Computed properties of Ti3Pt2Ga (P4/mmm)

The starting structure is a calculated one from the Alexandria database (agm005770935).

The geometry is from r2SCAN (500 eV cutoff) under symmetry constraints. Values from the hybrid HSE06 follow a separate relaxation.

Computing times, on virtual CPUs of a shared AMD EPYC server
Method | k-points | One run
r2SCAN | 13×13×3 | 38 s on 1 CPU
r2SCAN+SOC | 13×13×3 | 68 s on 1 CPU
HSE06 | 11×11×3 | 36 s on 4 CPUs
One run is the wall time to compute the 6-atom cell from scratch, at fixed geometry with those k-points, plus any analysis of its bands, orbitals and charges, which differs between methods.

The plasma energy is the unscreened one, from the bands' slopes on the Fermi surface, which was sampled on a fine grid of its own, and not on the k-mesh. It is not the plasmon's energy, which is shifted by transitions between bands. Among metals that have been measured, Drude fits to optical data mostly come within 10% of such values for simple and noble metals. They are up to about 40% lower for transition metals and their compounds, and lower still for strongly correlated ones. The mean over directions is a root mean square. Spin-orbit coupling can matter with Pt: in tests on metals with 5d elements, it lowered the plasma energy by 5% typically and 17% at most. The resistivity is only the part that phonons cause in a perfect, ordered crystal, by the Boltzmann equation with harmonic phonons and no thermal expansion. In tests, half of 74 compounds measured 1.1 to 2 times r2SCAN's value, or 1.2 to 2.1 times PBEsol's, in part from their defects. A quarter measured more, carbides often several times as much, and a few about a third less than was computed. Spin-orbit coupling is left out, and can matter with Pt: in tests with Ta, W, Re, Ir and Pt, leaving it out put the resistivity 4 to 36% low. The mean over directions is the inverse of the mean conductivity, and is near a polycrystal's value. HSE06 tends to make a metal's bands too wide and its moments too large, so a GGA is often nearer to measurement.

The crystal is tetragonal (P4/mmm). Its primitive cell in extended XYZ format, in Å:
6
Lattice="2.8081 0 0 0 2.8081 0 0 0 11.664" pbc="T T T"
Ti 0 0 0
Ti 0 0 3.865
Ti 0 0 7.799
Ga 1.404 1.404 5.832
Pt 1.404 1.404 1.93
Pt 1.404 1.404 9.734

At 0 K, r2SCAN finds no imaginary vibration in a supercell of 300 atoms.

Formation energy (eV/atom): r2SCAN gives −0.819, HSE06 gives −0.828
Volume per atom (Å³): r2SCAN gives 15.33, HSE06 gives 15.25
Resistivity from phonons at 300 K (mean over directions), in μΩ cm: r2SCAN gives 31.4
Drude plasma energy (mean over directions), in eV: r2SCAN gives 4.69

It has no band gap in r2SCAN, and the states at the Fermi level are mainly Ti d. It has none in HSE06 either.